Relaxed structures: Mn2OTe

In Mn2OTe, every Mn atom was replaced by Ni or Cd. Each began in the structure of Mn2OTe, and the atoms and the lattice relaxed within its symmetry.

Cd2OTe (P3m1), relaxed in PBE (Quantum ESPRESSO):
{"group": "P3m1", "cell": {"a": 4.065, "c": 7.057}, "sites": [["Cd", "1a", 0, 0, 0.5726], ["Cd", "1c", "2/3", "1/3", 0.948], ["O", "1a", 0, 0, 0.8807], ["Te", "1c", "2/3", "1/3", 0.3594]]}

Ni2OTe (P3m1), held on the lattice of Mn2OTe, spin-polarized, relaxed in PBE (Quantum ESPRESSO):
{"group": "P3m1", "cell": {"a": 3.578, "c": 6.984}, "sites": [["Ni", "1a", 0, 0, 0.6165], ["Ni", "1c", "2/3", "1/3", 0.8419], ["O", "1a", 0, 0, 0.8854], ["Te", "1c", "2/3", "1/3", 0.4168]]}
